Relaxed structures: BaCaFe2O6

In BaCaFe2O6, one Ca atom in 4 was replaced by Sr or Cd. All runs used one cell of 40 atoms, in which the atoms and the lattice relaxed.

BaCaFe2O6 (P4/mmm), spin-polarized, relaxed in r2SCAN:
{"group": "P4/mmm", "cell": {"a": 3.855, "c": 7.668}, "sites": [["Ba", "1a", 0, 0, 0], ["Ca", "1b", 0, 0, 0.5], ["Fe", "2h", 0.5, 0.5, 0.2584], ["O", "1c", 0.5, 0.5, 0], ["O", "1d", 0.5, 0.5, 0.5], ["O", "4i", 0, 0.5, 0.2664]]}

BaCaFe2O6 (P4/mmm), spin-polarized, relaxed in PBEsol:
{"group": "P4/mmm", "cell": {"a": 3.811, "c": 7.572}, "sites": [["Ba", "1a", 0, 0, 0], ["Ca", "1b", 0, 0, 0.5], ["Fe", "2h", 0.5, 0.5, 0.2578], ["O", "1c", 0.5, 0.5, 0], ["O", "1d", 0.5, 0.5, 0.5], ["O", "4i", 0, 0.5, 0.2656]]}

Sr substituting for Ca in BaCaFe2O6 (P4/mmm), 1 in 4, spin-polarized, relaxed in r2SCAN:
{"group": "I4/mmm", "cell": {"a": 7.726, "c": 15.385}, "sites": [["Ba", "4d", 0, 0.5, 0.25], ["Ba", "4e", 0, 0, 0.2498], ["Ca", "2b", 0, 0, 0.5], ["Ca", "4c", 0, 0.5, 0], ["Fe", "16m", 0.2492, 0.2492, 0.3788], ["O", "8f", 0.25, 0.25, 0.25], ["O", "8h", 0.2483, 0.2483, 0.5], ["O", "16n", 0, 0.2489, 0.3827], ["O", "16n", 0, 0.2533, 0.1182], ["Sr", "2a", 0, 0, 0]]}

Sr substituting for Ca in BaCaFe2O6 (P4/mmm), 1 in 4, spin-polarized, relaxed in PBEsol:
{"group": "I4/mmm", "cell": {"a": 7.635, "c": 15.19}, "sites": [["Ba", "4d", 0, 0.5, 0.25], ["Ba", "4e", 0, 0, 0.2499], ["Ca", "2b", 0, 0, 0.5], ["Ca", "4c", 0, 0.5, 0], ["Fe", "16m", 0.2493, 0.2493, 0.3785], ["O", "8f", 0.25, 0.25, 0.25], ["O", "8h", 0.2488, 0.2488, 0.5], ["O", "16n", 0, 0.249, 0.3825], ["O", "16n", 0, 0.2532, 0.1187], ["Sr", "2a", 0, 0, 0]]}

Cd substituting for Ca in BaCaFe2O6 (P4/mmm), 1 in 4, spin-polarized, relaxed in r2SCAN:
{"group": "I4/mmm", "cell": {"a": 7.72, "c": 15.281}, "sites": [["Ba", "4d", 0, 0.5, 0.25], ["Ba", "4e", 0, 0, 0.2469], ["Ca", "2b", 0, 0, 0.5], ["Ca", "4c", 0, 0.5, 0], ["Cd", "2a", 0, 0, 0], ["Fe", "16m", 0.2484, 0.2484, 0.3796], ["O", "8f", 0.25, 0.25, 0.25], ["O", "8h", 0.235, 0.235, 0.5], ["O", "16n", 0, 0.2497, 0.1119], ["O", "16n", 0, 0.2505, 0.3789]]}

Cd substituting for Ca in BaCaFe2O6 (P4/mmm), 1 in 4, spin-polarized, relaxed in PBEsol:
{"group": "I4/mmm", "cell": {"a": 7.63, "c": 15.093}, "sites": [["Ba", "4d", 0, 0.5, 0.25], ["Ba", "4e", 0, 0, 0.2466], ["Ca", "2b", 0, 0, 0.5], ["Ca", "4c", 0, 0.5, 0], ["Cd", "2a", 0, 0, 0], ["Fe", "16m", 0.2482, 0.2482, 0.3793], ["O", "8f", 0.25, 0.25, 0.25], ["O", "8h", 0.2341, 0.2341, 0.5], ["O", "16n", 0, 0.2497, 0.112], ["O", "16n", 0, 0.2504, 0.3782]]}
